Relaxed structures: Fe2CoNiB4

Biaxial strain was applied to Fe2CoNiB4 in the (001) plane. Positive strain is tensile. Indices refer to the conventional cell of the ordered crystal (Pm). The atoms and the rest of the lattice relaxed, so that the only stress is the imposed one.

Fe2CoNiB4 (Pm), -2% biaxial strain in the (001) plane, spin-polarized, relaxed in PBE:
{"group": "Pm", "cell": {"a": 3.893, "b": 2.925, "c": 5.459, "beta": 90.75}, "sites": [["B", "1a", 0.1228, 0, 0.9689], ["B", "1a", 0.382, 0, 0.4646], ["B", "1b", 0.6225, 0.5, 0.5339], ["B", "1b", 0.8756, 0.5, 0.0333], ["Co", "1a", 0.621, 0, 0.8225], ["Fe", "1a", 0.8788, 0, 0.3191], ["Fe", "1b", 0.3777, 0.5, 0.1807], ["Ni", "1b", 0.1195, 0.5, 0.6769]]}

Fe2CoNiB4 (Pm), -1% biaxial strain in the (001) plane, spin-polarized, relaxed in PBE:
{"group": "Pm", "cell": {"a": 3.933, "b": 2.954, "c": 5.388, "beta": 90.86}, "sites": [["B", "1a", 0.122, 0, 0.9691], ["B", "1a", 0.383, 0, 0.4646], ["B", "1b", 0.6218, 0.5, 0.5339], ["B", "1b", 0.8764, 0.5, 0.0334], ["Co", "1a", 0.6225, 0, 0.8231], ["Fe", "1a", 0.8773, 0, 0.3187], ["Fe", "1b", 0.3764, 0.5, 0.1803], ["Ni", "1b", 0.1206, 0.5, 0.6769]]}

Fe2CoNiB4 (Pm), +1% biaxial strain in the (001) plane, spin-polarized, relaxed in PBE:
{"group": "Pm", "cell": {"a": 4.013, "b": 3.014, "c": 5.255, "beta": 90.97}, "sites": [["B", "1a", 0.1203, 0, 0.9695], ["B", "1a", 0.3849, 0, 0.4644], ["B", "1b", 0.6204, 0.5, 0.5341], ["B", "1b", 0.8777, 0.5, 0.0337], ["Co", "1a", 0.6261, 0, 0.8246], ["Fe", "1a", 0.8738, 0, 0.3189], ["Fe", "1b", 0.3734, 0.5, 0.1788], ["Ni", "1b", 0.1235, 0.5, 0.6761]]}

Fe2CoNiB4 (Pm), +2% biaxial strain in the (001) plane, spin-polarized, relaxed in PBE:
{"group": "Pm", "cell": {"a": 4.052, "b": 3.044, "c": 5.188, "beta": 91.0}, "sites": [["B", "1a", 0.1197, 0, 0.9697], ["B", "1a", 0.3857, 0, 0.464], ["B", "1b", 0.6198, 0.5, 0.5342], ["B", "1b", 0.8782, 0.5, 0.034], ["Co", "1a", 0.6281, 0, 0.8255], ["Fe", "1a", 0.8717, 0, 0.3192], ["Fe", "1b", 0.3717, 0.5, 0.178], ["Ni", "1b", 0.1252, 0.5, 0.6753]]}

Fe2CoNiB4 (Pm), +2% biaxial strain in the (001) plane, other dimensions held, spin-polarized, relaxed in PBE:
{"group": "Pm", "cell": {"a": 4.052, "b": 3.044, "c": 5.321, "beta": 90.95}, "sites": [["B", "1a", 0.1189, 0, 0.9699], ["B", "1a", 0.3866, 0, 0.4648], ["B", "1b", 0.619, 0.5, 0.534], ["B", "1b", 0.879, 0.5, 0.0332], ["Co", "1a", 0.6262, 0, 0.8241], ["Fe", "1a", 0.8738, 0, 0.3181], ["Fe", "1b", 0.3733, 0.5, 0.1796], ["Ni", "1b", 0.1232, 0.5, 0.6764]]}
